Tetragonal TaBAsO from first principles

TaBAsO was derived from VBAsO (P4/nmm) by replacing V by Ta.

How was it computed?
We optimised the atoms and lattice with plane-wave r2SCAN in VASP, keeping the symmetry. We then ran the hybrid HSE06 (VASP) on the result. For comparison we relaxed it with PBEsol (GPAW) and the machine-learned potential MACE-MPA-0.

Computing times, on virtual CPUs of a shared Intel Xeon server
Method | k-points | One run
r2SCAN (VASP) | 11×11×4 | not given
r2SCAN (GPAW) | 11×11×4 | 3.3 min on 8 CPUs
PBEsol (GPAW) | 11×11×4 | 4.7 min on 2 CPUs
SCAN (VASP) | 11×11×4 | not given
SCAN+rVV10 (VASP) | 11×11×4 | not given
HSEsol (VASP) | 6×6×3 | not given
HSE06 (VASP) | 10×10×4 | not given
MACE-MPA-0 | n/a | under 1 s on 1 CPU
One run is the wall time to compute the 8-atom cell from scratch, at fixed geometry with those k-points, plus any analysis of its bands, orbitals and charges, which differs between methods. HSE06 (VASP) takes its exact exchange from every second k-point along each axis.

A machine-learned potential finds that this structure, once disturbed, distorts and gains at least 526 meV per atom. HSE06 tends to make a metal's bands too wide and its moments too large, so a GGA is often nearer to measurement. The density of states is a broadened average over interpolated bands, and can be 20% or more from the value at the Fermi level itself.

Where are the atoms?
Tetragonal, P4/nmm (No. 129, origin choice 1), with a = 3.285 Å, c = 9.863 Å
B 2a (0, 0, 0)
O 2b (0, 0, 1/2)
Ta 2c (1/2, 0, 0.365)
As 2c (0, 1/2, 0.224)

What does the calculation predict?
Method | Formation energy (eV/atom) | Volume per atom (Å³) | Density of states at E_F (states/eV per atom)
r2SCAN | −0.264 | 13.31 | 0.45
HSE06 | n/a | n/a | 0.29
PBEsol | −0.251 | 12.59 | 0.46
MACE-MPA-0 | n/a | 13.27 | n/a

It has no band gap in r2SCAN, and the states at the Fermi level are mainly Ta d. It has none in HSE06 either.

What is known of its stability?
At 0 K, MACE-MPA-0 finds it unstable, with imaginary vibration at the zone centre (down to 567i cm⁻¹).